Relaxed structures: HfTaNbC3

In HfTaNbC3, every Ta atom was replaced by Ti or W. Each began in the structure of HfTaNbC3, and the atoms and the lattice relaxed within its symmetry.

HfTaNbC3 (I4mm), relaxed in LDA (VASP):
{"group": "I4mm", "cell": {"a": 3.17, "c": 13.425}, "sites": [["C", "2a", 0, 0, 0.1651], ["C", "2a", 0, 0, 0.4991], ["C", "2a", 0, 0, 0.8355], ["Hf", "2a", 0, 0, 0.6671], ["Nb", "2a", 0, 0, 0.3332], ["Ta", "2a", 0, 0, 0]]}

HfTaNbC3 (I4mm), relaxed in MS-PBEl (VASP):
{"group": "I4mm", "cell": {"a": 3.195, "c": 13.528}, "sites": [["C", "2a", 0, 0, 0.1655], ["C", "2a", 0, 0, 0.4986], ["C", "2a", 0, 0, 0.8356], ["Hf", "2a", 0, 0, 0.6671], ["Nb", "2a", 0, 0, 0.3335], ["Ta", "2a", 0, 0, 0.9997]]}

HfTaNbC3 (I4mm), relaxed in r2SCAN+D3(BJ)+SOC (our DFT code):
{"group": "I4mm", "cell": {"a": 3.189, "c": 13.501}, "sites": [["C", "2a", 0, 0, 0.1653], ["C", "2a", 0, 0, 0.4986], ["C", "2a", 0, 0, 0.8358], ["Hf", "2a", 0, 0, 0.6671], ["Nb", "2a", 0, 0, 0.3335], ["Ta", "2a", 0, 0, 0.9997]]}

HfTaNbC3 (I4mm), relaxed in HSE06 (our DFT code):
{"group": "I4mm", "cell": {"a": 3.19, "c": 13.505}, "sites": [["C", "2a", 0, 0, 0.1656], ["C", "2a", 0, 0, 0.4981], ["C", "2a", 0, 0, 0.836], ["Hf", "2a", 0, 0, 0.6673], ["Nb", "2a", 0, 0, 0.3337], ["Ta", "2a", 0, 0, 0.9993]]}

HfTiNbC3 (I4mm), relaxed in LDA (VASP):
{"group": "I4mm", "cell": {"a": 3.147, "c": 13.285}, "sites": [["C", "2a", 0, 0, 0.1646], ["C", "2a", 0, 0, 0.4978], ["C", "2a", 0, 0, 0.8375], ["Hf", "2a", 0, 0, 0.6646], ["Nb", "2a", 0, 0, 0.3362], ["Ti", "2a", 0, 0, 0.9994]]}

HfTiNbC3 (I4mm), relaxed in MS-PBEl (VASP):
{"group": "I4mm", "cell": {"a": 3.18, "c": 13.424}, "sites": [["C", "2a", 0, 0, 0.1653], ["C", "2a", 0, 0, 0.4972], ["C", "2a", 0, 0, 0.8373], ["Hf", "2a", 0, 0, 0.6648], ["Nb", "2a", 0, 0, 0.3363], ["Ti", "2a", 0, 0, 0.9991]]}

HfTiNbC3 (I4mm), relaxed in r2SCAN+D3(BJ)+SOC (our DFT code):
{"group": "I4mm", "cell": {"a": 3.17, "c": 13.376}, "sites": [["C", "2a", 0, 0, 0.1651], ["C", "2a", 0, 0, 0.4971], ["C", "2a", 0, 0, 0.8375], ["Hf", "2a", 0, 0, 0.6645], ["Nb", "2a", 0, 0, 0.3367], ["Ti", "2a", 0, 0, 0.9991]]}

HfTiNbC3 (I4mm), relaxed in HSE06 (our DFT code):
{"group": "I4mm", "cell": {"a": 3.171, "c": 13.359}, "sites": [["C", "2a", 0, 0, 0.1649], ["C", "2a", 0, 0, 0.4966], ["C", "2a", 0, 0, 0.8381], ["Hf", "2a", 0, 0, 0.6646], ["Nb", "2a", 0, 0, 0.3368], ["Ti", "2a", 0, 0, 0.999]]}

HfWNbC3 (I4mm), unstable to distortion according to a learned potential, relaxed in PBEsol (our DFT code):
{"group": "I4mm", "cell": {"a": 3.154, "c": 13.344}, "sites": [["C", "2a", 0, 0, 0.1649], ["C", "2a", 0, 0, 0.4985], ["C", "2a", 0, 0, 0.8365], ["Hf", "2a", 0, 0, 0.6663], ["Nb", "2a", 0, 0, 0.3338], ["W", "2a", 0, 0, 0]]}

HfWNbC3 (I4mm), unstable to distortion according to a learned potential, relaxed in LDA (VASP):
{"group": "I4mm", "cell": {"a": 3.145, "c": 13.306}, "sites": [["C", "2a", 0, 0, 0.1646], ["C", "2a", 0, 0, 0.499], ["C", "2a", 0, 0, 0.8364], ["Hf", "2a", 0, 0, 0.6662], ["Nb", "2a", 0, 0, 0.3334], ["W", "2a", 0, 0, 0.0004]]}

HfWNbC3 (I4mm), unstable to distortion according to a learned potential, relaxed in r2SCAN+D3(BJ)+SOC (our DFT code):
{"group": "I4mm", "cell": {"a": 3.161, "c": 13.405}, "sites": [["C", "2a", 0, 0, 0.1652], ["C", "2a", 0, 0, 0.4988], ["C", "2a", 0, 0, 0.836], ["Hf", "2a", 0, 0, 0.666], ["Nb", "2a", 0, 0, 0.335], ["W", "2a", 0, 0, 0.999]]}

HfWNbC3 (I4mm), unstable to distortion according to a learned potential, relaxed in HSE06 (our DFT code):
{"group": "I4mm", "cell": {"a": 3.159, "c": 13.406}, "sites": [["C", "2a", 0, 0, 0.1652], ["C", "2a", 0, 0, 0.4984], ["C", "2a", 0, 0, 0.8363], ["Hf", "2a", 0, 0, 0.666], ["Nb", "2a", 0, 0, 0.3359], ["W", "2a", 0, 0, 0.9982]]}
